Tetragonal Cs3CrF7 from first principles

The starting structure is Materials Project mp-614724.

VASP relaxed the atoms and the lattice in PBE+U, with PBE PAW potentials (F, Cr_pv, Cs_sv), a 520 eV cutoff, Gaussian smearing of 0.05 eV, U = 3.7 eV on Cr d and 3×3×4 k-points along the computed cell's own vectors. r2SCAN was run once at that geometry, with no U, from the same starting spins. Its potential for Cr has the 3p shell in the core. The spins are collinear and spin–orbit coupling is left out, so no moment has an orbital part. An atom's moment is the part within a sphere round it, so the atoms' moments needn't add up to the cell's. In a test, such moments on V to Ni lay typically 0.2 to 0.4 μB from measured ordered moments. In a test, a search of spin orders like the one below ended with antiparallel spins for three in four known antiferromagnets, and with parallel ones for seven in eight ferromagnets.

Computing times, on virtual CPUs of a shared Intel Xeon server
Method | k-points | Work | Runs | Total CPU time
PBE+U (VASP) | 3×3×4 | 1 cell of 22 atoms, relaxed | 4 | 2.4 h
r2SCAN (VASP) | 3×3×4 | 1 cell of 22 atoms, fixed geometry | 1 | 80 min
A total includes any relaxation, mostly from another method's geometry, and further runs for band edges, spin states, other properties or references, whose cells and meshes can differ.

The PBE+U formation energy is against the pure elements, each relaxed by the same method but with no U on Cr. It includes the fitted corrections of Wang et al. (2021) that the Materials Project uses: −0.462 eV for each F and −1.999 eV for each Cr. In a test on known compounds, such values lay typically 0.05 eV per atom from measured enthalpies, and over 0.18 in one case of ten. It doesn't show whether the crystal is stable against other compounds.

Net spin moment of the 22-atom cell: PBE+U gives 4.00 μB, r2SCAN gives 4.01 μB
Formation energy: PBE+U gives −2.974 eV/atom
Volume: PBE+U gives 21.30 Å³ per atom

In PBE+U the state given has parallel spins, and a gap at the computed k-points. Its spins started with sizes of 4 μB on Cr. The crystal was first relaxed from a start with parallel spins, and one other pattern of signs was then tried at that geometry. The first state is the one given. The other had antiparallel spins that cancel, and lay within 1 meV per atom of Cr of it, above or below. So small a difference leaves the true order open. The relaxation kept the symmetry of the atoms and their starting spins. Any distortions of under 0.02 Å were then averaged out.

The crystal is tetragonal (P4/mbm). Its 22-atom cell in JSON:
{"lattice_angstrom": [[8.6471, 0.0, 0.0], [0.0, 8.6471, 0.0], [0.0, 0.0, 6.2658]], "species": ["F", "F", "F", "F", "F", "F", "F", "F", "F", "F", "F", "F", "F", "F", "Cr", "Cr", "Cs", "Cs", "Cs", "Cs", "Cs", "Cs"], "fractional": [[0.3449, 0.1551, 0.0], [0.1551, 0.6551, 0.0], [0.8942, 0.6058, 0.2105], [0.3942, 0.8942, 0.2105], [0.8449, 0.3449, 0.0], [0.6551, 0.8449, 0.0], [0.6058, 0.1058, 0.7895], [0.6058, 0.1058, 0.2105], [0.0, 0.0, 0.5], [0.1058, 0.3942, 0.7895], [0.3942, 0.8942, 0.7895], [0.1058, 0.3942, 0.2105], [0.5, 0.5, 0.5], [0.8942, 0.6058, 0.7895], [0.5, 0.0, 0.0], [0.0, 0.5, 0.0], [0.1951, 0.6951, 0.5], [0.6951, 0.8049, 0.5], [0.3049, 0.1951, 0.5], [0.5, 0.5, 0.0], [0.0, 0.0, 0.0], [0.8049, 0.3049, 0.5]]}

Spin moments in μB, in the same order of atoms:
PBE+U: 0.02 0.02 −0.02 −0.02 0.02 0.02 −0.02 −0.02 0.00 −0.02 −0.02 −0.02 0.00 −0.02 2.00 2.00 0.00 0.00 0.00 0.00 0.00 0.00
r2SCAN: 0.04 0.04 −0.02 −0.02 0.04 0.04 −0.02 −0.02 0.00 −0.02 −0.02 −0.02 0.00 −0.02 1.96 1.96 0.00 0.00 0.00 0.00 0.00 0.00

The measured lattice constant a is 8.39 Å (Hofmann and Hoppe, 1979), while PBE+U gives 8.647 Å. The measured lattice constant c is 6.247 Å (Hofmann and Hoppe, 1979), while PBE+U gives 6.266 Å.